Relaxed structures: InGaSSe

In InGaSSe, a fraction x of the Se atoms was replaced by Te. Every composition used one cell of 12 atoms with 3 of these sites, and the atoms and the lattice relaxed.

InGaSSe (P3m1), relaxed in r2SCAN+D3(BJ) (our DFT code):
{"group": "P3m1", "cell": {"a": 3.799, "c": 8.118}, "sites": [["Ga", "1a", 0, 0, 0.6886], ["In", "1a", 0, 0, 0.0103], ["S", "1b", "1/3", "2/3", 0.5689], ["Se", "1c", "2/3", "1/3", 0.1809]]}

InGaSSe (P3m1), relaxed in PBEsol+D3(BJ) (our DFT code):
{"group": "P3m1", "cell": {"a": 3.754, "c": 7.725}, "sites": [["Ga", "1a", 0, 0, 0.3187], ["In", "1a", 0, 0, 0.9838], ["S", "1b", "1/3", "2/3", 0.4466], ["Se", "1c", "2/3", "1/3", 0.8022]]}

InGaSSe (P3m1), relaxed in vdW-DF3-opt1 (Quantum ESPRESSO):
{"group": "P3m1", "cell": {"a": 3.81, "c": 7.952}, "sites": [["Ga", "1a", 0, 0, 0.6859], ["In", "1a", 0, 0, 0.0138], ["S", "1b", "1/3", "2/3", 0.5614], ["Se", "1c", "2/3", "1/3", 0.1875]]}

InGaSSe (P3m1), relaxed in HSE06+D3(BJ) (our DFT code):
{"group": "P3m1", "cell": {"a": 3.769, "c": 7.902}, "sites": [["Ga", "1a", 0, 0, 0.6846], ["In", "1a", 0, 0, 0.0137], ["S", "1b", "1/3", "2/3", 0.5618], ["Se", "1c", "2/3", "1/3", 0.1887]]}

InGaSSe (P3m1), relaxed in LDA (CP2K):
{"group": "P3m1", "cell": {"a": 3.769, "c": 7.862}, "sites": [["Ga", "1a", 0, 0, 0.315], ["In", "1a", 0, 0, 0.9864], ["S", "1b", "1/3", "2/3", 0.4402], ["Se", "1c", "2/3", "1/3", 0.8097]]}

In3Ga3S3TeSe2 (P31m), relaxed in rVV10 (VASP):
{"group": "P31m", "cell": {"a": 6.848, "c": 8.115}, "sites": [["Ga", "3c", 0, 0.6668, 0.6833], ["In", "3c", 0, 0.6631, 0.0109], ["S", "3c", 0, 0.3342, 0.5643], ["Se", "2b", "1/3", "2/3", 0.1795], ["Te", "1a", 0, 0, 0.2116]]}

In3Ga3S3TeSe2 (P31m), relaxed in PBEsol+D3(BJ) (our DFT code):
{"group": "P31m", "cell": {"a": 6.583, "c": 7.841}, "sites": [["Ga", "3c", 0, 0.6673, 0.6818], ["In", "3c", 0, 0.6631, 0.0113], ["S", "3c", 0, 0.3345, 0.558], ["Se", "2b", "1/3", "2/3", 0.1871], ["Te", "1a", 0, 0, 0.2188]]}

In3Ga3S3TeSe2 (P31m), relaxed in vdW-DF3-opt1 (Quantum ESPRESSO):
{"group": "P31m", "cell": {"a": 6.687, "c": 8.085}, "sites": [["Ga", "3c", 0, 0.6672, 0.6865], ["In", "3c", 0, 0.6637, 0.0088], ["S", "3c", 0, 0.3342, 0.5665], ["Se", "2b", "1/3", "2/3", 0.1756], ["Te", "1a", 0, 0, 0.2094]]}

In3Ga3S3TeSe2 (P31m), relaxed in HSE06+D3(BJ) (our DFT code):
{"group": "P31m", "cell": {"a": 6.606, "c": 8.025}, "sites": [["Ga", "3c", 0, 0.667, 0.6851], ["In", "3c", 0, 0.6626, 0.0087], ["S", "3c", 0, 0.3342, 0.5662], ["Se", "2b", "1/3", "2/3", 0.1784], ["Te", "1a", 0, 0, 0.2089]]}

In3Ga3S3TeSe2 (P31m), relaxed in LDA (CP2K):
{"group": "P31m", "cell": {"a": 6.61, "c": 8.013}, "sites": [["Ga", "3c", 0, 0.6673, 0.6862], ["In", "3c", 0, 0.6633, 0.0082], ["S", "3c", 0, 0.3341, 0.5657], ["Se", "2b", "1/3", "2/3", 0.1776], ["Te", "1a", 0, 0, 0.2105]]}

In3Ga3S3Te2Se (P31m), relaxed in rVV10 (VASP):
{"group": "P31m", "cell": {"a": 6.958, "c": 8.144}, "sites": [["Ga", "3c", 0, 0.6664, 0.6814], ["In", "3c", 0, 0.6714, 0.0078], ["S", "3c", 0, 0.333, 0.5667], ["Se", "1a", 0, 0, 0.1721], ["Te", "2b", "1/3", "2/3", 0.2031]]}

In3Ga3S3Te2Se (P31m), relaxed in PBEsol+D3(BJ) (our DFT code):
{"group": "P31m", "cell": {"a": 6.681, "c": 7.856}, "sites": [["Ga", "3c", 0, 0.666, 0.6798], ["In", "3c", 0, 0.6711, 0.0083], ["S", "3c", 0, 0.3325, 0.5597], ["Se", "1a", 0, 0, 0.1803], ["Te", "2b", "1/3", "2/3", 0.2114]]}

In3Ga3S3Te2Se (P31m), relaxed in HSE06+D3(BJ) (our DFT code):
{"group": "P31m", "cell": {"a": 6.693, "c": 8.076}, "sites": [["Ga", "3c", 0, 0.6662, 0.684], ["In", "3c", 0, 0.6715, 0.0051], ["S", "3c", 0, 0.3328, 0.5686], ["Se", "1a", 0, 0, 0.1711], ["Te", "2b", "1/3", "2/3", 0.201]]}

In3Ga3S3Te2Se (P31m), relaxed in LDA (CP2K):
{"group": "P31m", "cell": {"a": 6.713, "c": 8.033}, "sites": [["Ga", "3c", 0, 0.6659, 0.6843], ["In", "3c", 0, 0.6711, 0.0053], ["S", "3c", 0, 0.3329, 0.5676], ["Se", "1a", 0, 0, 0.1702], ["Te", "2b", "1/3", "2/3", 0.2022]]}

InGaSTe (P3m1), relaxed in r2SCAN+D3(BJ) (our DFT code):
{"group": "P3m1", "cell": {"a": 3.97, "c": 8.286}, "sites": [["Ga", "1a", 0, 0, 0.6854], ["In", "1a", 0, 0, 0.9994], ["S", "1b", "1/3", "2/3", 0.5774], ["Te", "1c", "2/3", "1/3", 0.1865]]}

InGaSTe (P3m1), relaxed in rVV10 (VASP):
{"group": "P3m1", "cell": {"a": 4.09, "c": 8.107}, "sites": [["Ga", "1a", 0, 0, 0.3221], ["In", "1a", 0, 0, 0.9942], ["S", "1b", "1/3", "2/3", 0.4323], ["Te", "1c", "2/3", "1/3", 0.8027]]}

InGaSTe (P3m1), relaxed in PBEsol+D3(BJ) (our DFT code):
{"group": "P3m1", "cell": {"a": 3.923, "c": 7.802}, "sites": [["Ga", "1a", 0, 0, 0.324], ["In", "1a", 0, 0, 0.9936], ["S", "1b", "1/3", "2/3", 0.4404], ["Te", "1c", "2/3", "1/3", 0.7933]]}

InGaSTe (P3m1), relaxed in vdW-DF3-opt1 (Quantum ESPRESSO):
{"group": "P3m1", "cell": {"a": 3.991, "c": 8.06}, "sites": [["Ga", "1a", 0, 0, 0.6809], ["In", "1a", 0, 0, 0.004], ["S", "1b", "1/3", "2/3", 0.5686], ["Te", "1c", "2/3", "1/3", 0.1952]]}

InGaSTe (P3m1), relaxed in HSE06+D3(BJ) (our DFT code):
{"group": "P3m1", "cell": {"a": 3.921, "c": 8.078}, "sites": [["Ga", "1a", 0, 0, 0.6817], ["In", "1a", 0, 0, 0.0023], ["S", "1b", "1/3", "2/3", 0.5697], ["Te", "1c", "2/3", "1/3", 0.1949]]}

InGaSTe (P3m1), relaxed in LDA (CP2K):
{"group": "P3m1", "cell": {"a": 3.948, "c": 7.964}, "sites": [["Ga", "1a", 0, 0, 0.3198], ["In", "1a", 0, 0, 0.9961], ["S", "1b", "1/3", "2/3", 0.4328], ["Te", "1c", "2/3", "1/3", 0.8026]]}
